Relaxed structures: BN

Shear strain was applied to BN between [11-20] and [1-100]. The strain is the decrease of the right angle between them, in hundredths of a radian. Only the atoms relaxed in the strained cells.

BN (P63mc), relaxed in PBEsol+D3(BJ) (GPAW):
{"group": "P6_3mc", "cell": {"a": 2.532, "c": 4.189}, "sites": [["B", "2b", "1/3", "2/3", 0], ["N", "2b", "1/3", "2/3", 0.3744]]}

BN (P63mc), relaxed in optB88-vdW (SIESTA):
{"group": "P6_3mc", "cell": {"a": 2.568, "c": 4.243}, "sites": [["B", "2b", "1/3", "2/3", 0], ["N", "2b", "1/3", "2/3", 0.3744]]}

BN (P63mc), +0.75% shear strain between [11-20] and [1-100], relaxed in HSE06 (our DFT code):
{"group": "P2_1", "cell": {"a": 2.527, "b": 4.191, "c": 2.535, "beta": 119.68}, "sites": [["B", "2a", 0.3333, 0.0001, 0.6666], ["N", "2a", 0.3333, 0.6255, 0.6673]]}

BN (P63mc), +0.75% shear strain between [11-20] and [1-100], relaxed in PBEsol (our DFT code):
{"group": "P2_1", "cell": {"a": 2.533, "b": 4.203, "c": 2.541, "beta": 119.68}, "sites": [["B", "2a", 0.3333, 0, 0.6666], ["N", "2a", 0.3333, 0.6256, 0.6673]]}

BN (P63mc), +0.75% shear strain between [11-20] and [1-100], relaxed in r2SCAN (our DFT code):
{"group": "P2_1", "cell": {"a": 2.536, "b": 4.208, "c": 2.544, "beta": 119.68}, "sites": [["B", "2a", 0.3333, 0.0001, 0.6665], ["N", "2a", 0.3333, 0.6255, 0.6672]]}

BN (P63mc), +1.5% shear strain between [11-20] and [1-100], relaxed in HSE06 (our DFT code):
{"group": "P2_1", "cell": {"a": 2.518, "b": 4.191, "c": 2.535, "beta": 119.35}, "sites": [["B", "2a", 0.3333, 0.0001, 0.6665], ["N", "2a", 0.3333, 0.6255, 0.6678]]}

BN (P63mc), +1.5% shear strain between [11-20] and [1-100], relaxed in PBEsol (our DFT code):
{"group": "P2_1", "cell": {"a": 2.524, "b": 4.203, "c": 2.541, "beta": 119.35}, "sites": [["B", "2a", 0.3333, 0, 0.6666], ["N", "2a", 0.3333, 0.6256, 0.6678]]}

BN (P63mc), +1.5% shear strain between [11-20] and [1-100], relaxed in r2SCAN (our DFT code):
{"group": "P2_1", "cell": {"a": 2.527, "b": 4.208, "c": 2.544, "beta": 119.35}, "sites": [["B", "2a", 0.3333, 0.0001, 0.6664], ["N", "2a", 0.3333, 0.6255, 0.6677]]}

BN (P63mc), +2.25% shear strain between [11-20] and [1-100], relaxed in HSE06 (our DFT code):
{"group": "P2_1", "cell": {"a": 2.51, "b": 4.191, "c": 2.535, "beta": 119.03}, "sites": [["B", "2a", 0.3333, 0.0001, 0.6664], ["N", "2a", 0.3332, 0.6255, 0.6684]]}

BN (P63mc), +2.25% shear strain between [11-20] and [1-100], relaxed in PBEsol (our DFT code):
{"group": "P2_1", "cell": {"a": 2.516, "b": 4.203, "c": 2.541, "beta": 119.03}, "sites": [["B", "2a", 0.3333, 0, 0.6665], ["N", "2a", 0.3332, 0.6256, 0.6684]]}

BN (P63mc), +2.25% shear strain between [11-20] and [1-100], relaxed in r2SCAN (our DFT code):
{"group": "P2_1", "cell": {"a": 2.519, "b": 4.208, "c": 2.544, "beta": 119.03}, "sites": [["B", "2a", 0.3333, 0.0001, 0.6662], ["N", "2a", 0.3332, 0.6255, 0.6683]]}

BN (P63mc), +2.25% shear strain between [11-20] and [1-100], relaxed in PBEsol+D3(BJ) (GPAW):
{"group": "P2_1", "cell": {"a": 2.507, "b": 4.189, "c": 2.532, "beta": 119.03}, "sites": [["B", "2a", 0.3333, 0, 0.6666], ["N", "2a", 0.3332, 0.6256, 0.6685]]}

BN (P63mc), +2.25% shear strain between [11-20] and [1-100], relaxed in optB88-vdW (SIESTA):
{"group": "P2_1", "cell": {"a": 2.543, "b": 4.243, "c": 2.568, "beta": 119.03}, "sites": [["B", "2a", 0.3333, 0, 0.6664], ["N", "2a", 0.3332, 0.6256, 0.6684]]}
